NbCr2SiC4 (P3m1)

NbCr2SiC4 was modelled from NbMo2SiC4 (P3m1; itself made from SiC by substitution) by replacing Mo by Cr.

Method
Our DFT code relaxed the cell in r2SCAN, with our DFT code's soft PAW datasets, plane waves to 500 eV, Gaussian smearing of 0.1 eV. A copy was also relaxed with the hybrid HSE06 (our DFT code) and PBEsol (our DFT code).

Computing times, on virtual CPUs of a shared AMD EPYC server
Method | k-points | One run
r2SCAN (our DFT code) | 13×13×3 | 78 s on 1 CPU
PBEsol (our DFT code) | 13×13×3 | 51 s on 1 CPU
v2-sregTM (VASP) | 13×13×3 | not given
r2SCAN+SOC (VASP) | 13×13×3 | not given
LAK (VASP) | 13×13×3 | not given
HSE06 (our DFT code) | 11×11×3 | 73 s on 6 CPUs
One run is the wall time to compute the 8-atom cell from scratch, at fixed geometry with those k-points, plus any analysis of its bands, orbitals and charges, which differs between methods.

r2SCAN tends to overstate a metal's moments. The formation energy's elemental references include diamond-cubic C. HSE06 tends to make a metal's bands too wide and its moments too large, so a GGA is often nearer to measurement. Bulk NbCr2SiC4 was computed with parallel spins. At its relaxed geometry under PBEsol, the lower of two antiparallel starts ends within 15 meV per magnetic atom, so the true order is left open.

Structure
The crystal is trigonal, P3m1 (No. 156), with a = 3.194 Å, c = 10.480 Å. Its sites are C 1a (0, 0, 0.7296), 1c (2/3, 1/3, 0.2501), 1b (1/3, 2/3, 0.4965), 1b (1/3, 2/3, 0.0158); Si 1b (1/3, 2/3, 0.2029); Nb 1a (0, 0, 0.9288); Cr 1c (2/3, 1/3, 0.4457), 1b (1/3, 2/3, 0.6824).

Stability
At 0 K, r2SCAN finds no imaginary vibration at the zone centre. In r2SCAN it is unstable against its elements.

Properties
Property | r2SCAN | HSE06 | PBEsol
Formation energy (eV/atom) | 0.122 | n/a | 0.252
Spin moment per atom (μB) | 0.41 | 0.61 | 0.38
Volume per atom (Å³) | 11.57 | n/a | 11.28
Bulk modulus (GPa) | n/a | n/a | 209

It has no band gap in r2SCAN, and the states at the Fermi level are mainly Cr d and Nb d. It has none in HSE06 either. Local-orbital PBEsol in the program CP2K disagrees on the spin moment per atom, giving 0.14 μB. The machine-learned potential MACE-MPA-0 disagrees on the bulk modulus, giving 153 GPa.